Relaxed structures: Zn2SnSiN4

One point defect at a time was put into Zn2SnSiN4: Zn-on-Si antisite; Sn-on-Zn antisite (site 1 of 2); Sn vacancy. The perfect cell has 40 atoms. Its lattice was held, and the atoms relaxed.

Zn2SnSiN4 (I-4), relaxed in r2SCAN+rVV10:
{"group": "I-4", "cell": {"a": 4.577, "c": 8.918}, "sites": [["N", "8g", 0.2198, 0.7245, 0.1375], ["Si", "2c", 0, 0.5, 0.25], ["Sn", "2b", 0, 0, 0.5], ["Zn", "2a", 0, 0, 0], ["Zn", "2d", 0, 0.5, 0.75]]}

A neutral Zn-on-Si antisite in Zn2SnSiN4 (I-4), 40-atom cell, spin-polarized, relaxed in r2SCAN:
{"group": "I-4", "cell": {"a": 10.261, "c": 8.936}, "sites": [["N", "8g", 0.031, 0.3443, 0.6106], ["N", "8g", 0.0457, 0.849, 0.8744], ["N", "8g", 0.058, 0.8332, 0.3882], ["N", "8g", 0.0659, 0.3565, 0.1144], ["N", "8g", 0.2369, 0.7421, 0.6098], ["Si", "8g", 0.1025, 0.6993, 0.4987], ["Sn", "2d", 0, 0.5, 0.75], ["Sn", "8g", 0.1007, 0.2005, 0.2529], ["Zn", "2a", 0, 0, 0], ["Zn", "2b", 0, 0, 0.5], ["Zn", "2c", 0, 0.5, 0.25], ["Zn", "8g", 0.0991, 0.6983, 0.9988], ["Zn", "8g", 0.1015, 0.2025, 0.7467]]}

A neutral Zn-on-Si antisite in Zn2SnSiN4 (I-4), 40-atom cell, spin-polarized, relaxed in PBEsol (doubtful):
{"group": "I-4", "cell": {"a": 10.233, "c": 8.944}, "sites": [["N", "8g", 0.0319, 0.3436, 0.6108], ["N", "8g", 0.0451, 0.848, 0.876], ["N", "8g", 0.0583, 0.8346, 0.3875], ["N", "8g", 0.0649, 0.3571, 0.1143], ["N", "8g", 0.2377, 0.742, 0.61], ["Si", "8g", 0.1023, 0.6997, 0.4985], ["Sn", "2d", 0, 0.5, 0.75], ["Sn", "8g", 0.1008, 0.1999, 0.2517], ["Zn", "2a", 0, 0, 0], ["Zn", "2b", 0, 0, 0.5], ["Zn", "2c", 0, 0.5, 0.25], ["Zn", "8g", 0.0994, 0.6977, 0.9987], ["Zn", "8g", 0.1014, 0.2026, 0.7477]]}

A neutral Zn-on-Si antisite in Zn2SnSiN4 (I-4), 40-atom cell, spin-polarized, relaxed in r2SCAN+rVV10:
{"group": "I-4", "cell": {"a": 10.235, "c": 8.918}, "sites": [["N", "8g", 0.0313, 0.3442, 0.6106], ["N", "8g", 0.0454, 0.8488, 0.8747], ["N", "8g", 0.0581, 0.8336, 0.3882], ["N", "8g", 0.0657, 0.3566, 0.1144], ["N", "8g", 0.2371, 0.7421, 0.6099], ["Si", "8g", 0.1025, 0.6994, 0.4987], ["Sn", "2d", 0, 0.5, 0.75], ["Sn", "8g", 0.1006, 0.2003, 0.2526], ["Zn", "2a", 0, 0, 0], ["Zn", "2b", 0, 0, 0.5], ["Zn", "2c", 0, 0.5, 0.25], ["Zn", "8g", 0.0991, 0.6982, 0.9991], ["Zn", "8g", 0.1017, 0.2025, 0.7467]]}

A neutral Sn-on-Zn antisite (site 1 of 2) in Zn2SnSiN4 (I-4), 40-atom cell, relaxed in r2SCAN:
{"group": "I-4", "cell": {"a": 10.261, "c": 8.936}, "sites": [["N", "8g", 0.0329, 0.8425, 0.3634], ["N", "8g", 0.0407, 0.367, 0.6367], ["N", "8g", 0.0589, 0.3335, 0.1392], ["N", "8g", 0.0681, 0.8475, 0.8504], ["N", "8g", 0.2343, 0.2457, 0.3659], ["Si", "2d", 0, 0.5, 0.75], ["Si", "8g", 0.1015, 0.2034, 0.2556], ["Sn", "2a", 0, 0, 0], ["Sn", "2b", 0, 0, 0.5], ["Sn", "8g", 0.0976, 0.6964, 0.9997], ["Zn", "2c", 0, 0.5, 0.25], ["Zn", "8g", 0.1013, 0.7005, 0.4998], ["Zn", "8g", 0.1038, 0.2024, 0.7454]]}

A neutral Sn-on-Zn antisite (site 1 of 2) in Zn2SnSiN4 (I-4), 40-atom cell, relaxed in PBEsol:
{"group": "I-4", "cell": {"a": 10.233, "c": 8.944}, "sites": [["N", "8g", 0.0344, 0.842, 0.3635], ["N", "8g", 0.0404, 0.3657, 0.637], ["N", "8g", 0.0591, 0.3348, 0.139], ["N", "8g", 0.067, 0.8488, 0.8516], ["N", "8g", 0.2352, 0.2445, 0.3652], ["Si", "2d", 0, 0.5, 0.75], ["Si", "8g", 0.1008, 0.2035, 0.2553], ["Sn", "2a", 0, 0, 0], ["Sn", "2b", 0, 0, 0.5], ["Sn", "8g", 0.0983, 0.6962, 0.0002], ["Zn", "2c", 0, 0.5, 0.25], ["Zn", "8g", 0.1012, 0.7003, 0.5], ["Zn", "8g", 0.1039, 0.2024, 0.7456]]}

A neutral Sn-on-Zn antisite (site 1 of 2) in Zn2SnSiN4 (I-4), 40-atom cell, relaxed in r2SCAN+rVV10:
{"group": "I-4", "cell": {"a": 10.235, "c": 8.918}, "sites": [["N", "8g", 0.0332, 0.3423, 0.1135], ["N", "8g", 0.0405, 0.8668, 0.3867], ["N", "8g", 0.059, 0.8339, 0.8893], ["N", "8g", 0.0679, 0.3475, 0.6], ["N", "8g", 0.2346, 0.7457, 0.116], ["Si", "2b", 0, 0, 0.5], ["Si", "8g", 0.1015, 0.7035, 0.0058], ["Sn", "2c", 0, 0.5, 0.25], ["Sn", "2d", 0, 0.5, 0.75], ["Sn", "8g", 0.0974, 0.1964, 0.7496], ["Zn", "2a", 0, 0, 0], ["Zn", "8g", 0.1014, 0.2005, 0.2499], ["Zn", "8g", 0.1039, 0.7024, 0.4953]]}

A neutral Sn vacancy in Zn2SnSiN4 (I-4), 40-atom cell, spin-polarized, relaxed in r2SCAN:
{"group": "I-4", "cell": {"a": 10.261, "c": 8.936}, "sites": [["N", "8g", 0.039, 0.829, 0.3475], ["N", "8g", 0.0429, 0.3659, 0.6386], ["N", "8g", 0.0589, 0.3367, 0.1339], ["N", "8g", 0.0685, 0.8563, 0.8649], ["N", "8g", 0.2339, 0.2439, 0.3609], ["Si", "2d", 0, 0.5, 0.75], ["Si", "8g", 0.1026, 0.2027, 0.2453], ["Sn", "8g", 0.1002, 0.6983, 0.0005], ["Zn", "2a", 0, 0, 0], ["Zn", "2c", 0, 0.5, 0.25], ["Zn", "8g", 0.0944, 0.1963, 0.746], ["Zn", "8g", 0.0976, 0.7069, 0.5042]]}

A neutral Sn vacancy in Zn2SnSiN4 (I-4), 40-atom cell, spin-polarized, relaxed in PBEsol:
{"group": "I-4", "cell": {"a": 10.233, "c": 8.944}, "sites": [["N", "8g", 0.0401, 0.8287, 0.3473], ["N", "8g", 0.0424, 0.3648, 0.6386], ["N", "8g", 0.0594, 0.338, 0.134], ["N", "8g", 0.0673, 0.8567, 0.8649], ["N", "8g", 0.2347, 0.243, 0.3614], ["Si", "2d", 0, 0.5, 0.75], ["Si", "8g", 0.1016, 0.2021, 0.2461], ["Sn", "8g", 0.1001, 0.6985, 0.0005], ["Zn", "2a", 0, 0, 0], ["Zn", "2c", 0, 0.5, 0.25], ["Zn", "8g", 0.0949, 0.1956, 0.7456], ["Zn", "8g", 0.0968, 0.708, 0.5031]]}

A neutral Sn vacancy in Zn2SnSiN4 (I-4), 40-atom cell, spin-polarized, relaxed in r2SCAN+rVV10:
{"group": "I-4", "cell": {"a": 10.235, "c": 8.918}, "sites": [["N", "8g", 0.0387, 0.8296, 0.3484], ["N", "8g", 0.0428, 0.3658, 0.6385], ["N", "8g", 0.0592, 0.3369, 0.1342], ["N", "8g", 0.0681, 0.8563, 0.8649], ["N", "8g", 0.2346, 0.244, 0.3607], ["Si", "2d", 0, 0.5, 0.75], ["Si", "8g", 0.1028, 0.2025, 0.2456], ["Sn", "8g", 0.1, 0.6984, 0.0007], ["Zn", "2a", 0, 0, 0], ["Zn", "2c", 0, 0.5, 0.25], ["Zn", "8g", 0.0943, 0.1962, 0.7456], ["Zn", "8g", 0.0976, 0.707, 0.5042]]}
